Tetragonal PtRhNiAl3 from first principles

PtRhNiAl3 was derived from Rh2NiAl3 (P4/mmm) by replacing 50% of the Rh by Pt in an ordered pattern.

The geometry is from r2SCAN (our DFT code, 500 eV cutoff) under symmetry constraints. Values from the hybrid HSE06 (our DFT code), the machine-learned potential SevenNet-0 and the hybrid HSE12s (our DFT code) follow a separate relaxation.

Computing times, on virtual CPUs of a shared AMD EPYC server
Method | k-points | One run
r2SCAN (our DFT code) | 8×8×8 | 82 s on 1 CPU
OFR2 (VASP) | 8×8×8 | not given
r2SCAN+rVV10 (our DFT code) | 8×8×8 | 54 s on 1 CPU
HSE06 (our DFT code) | 8×8×8 | 56 s on 12 CPUs
HSE12s (our DFT code) | 8×8×8 | 1.9 min on 12 CPUs
SevenNet-0 | n/a | under 1 s on 1 CPU
One run is the wall time to compute the 12-atom cell from scratch, at fixed geometry with those k-points, plus any analysis of its bands, orbitals and charges, which differs between methods.

The properties listed below are for a state with no moment on Ni. HSE06 tends to make a metal's bands too wide and its moments too large, so a GGA is often nearer to measurement. HSE12s tends to make a metal's bands too wide and its moments too large, so a GGA is often nearer to measurement. HSE12s is a refit of the screened hybrid HSE06, with more exact exchange of half the range. The density of states is a broadened average over interpolated bands, and can be 20% or more from the value at the Fermi level itself.

Property | r2SCAN | HSE06 | SevenNet-0 | HSE12s
Formation energy (eV/atom) | −0.938 | −1.050 | −0.904 | n/a
Volume per atom (Å³) | 13.11 | 13.05 | 13.50 | 12.95
Bulk modulus (GPa) | 199 | 197 | 112 | n/a
Density of states within 0.4 eV of E_F (states/eV per atom) | 0.37 | 0.27 | n/a | 0.27
Shear modulus (GPa) | 85 | 85 | 28 | n/a
Debye temperature from elasticity (K) | 429 | 428 | 248 | n/a

It has no band gap in r2SCAN. It has none in HSE06 or HSE12s either.

At 0 K, PBEsol in our DFT code finds no imaginary vibration at the zone centre, though SevenNet-0 finds it unstable, with imaginary vibration at the zone centre (down to 38i cm⁻¹).

The crystal is tetragonal (I4/mmm). Its primitive cell in extended XYZ format, in Å:
12
Lattice="-2.8972 2.8972 0 -2.8972 -2.8972 0 2.8972 0 9.3698" pbc="T T T"
Al -1.449 -1.449 4.685
Al -1.449 1.449 4.685
Al -1.449 -1.449 1.413
Al -1.449 1.449 1.413
Al -1.449 -1.449 7.957
Al -1.449 1.449 7.957
Ni 0 0 0
Ni -2.897 0 0
Pt 0 0 3.077
Pt -2.897 0 6.293
Rh -2.897 0 3.039
Rh 0 0 6.33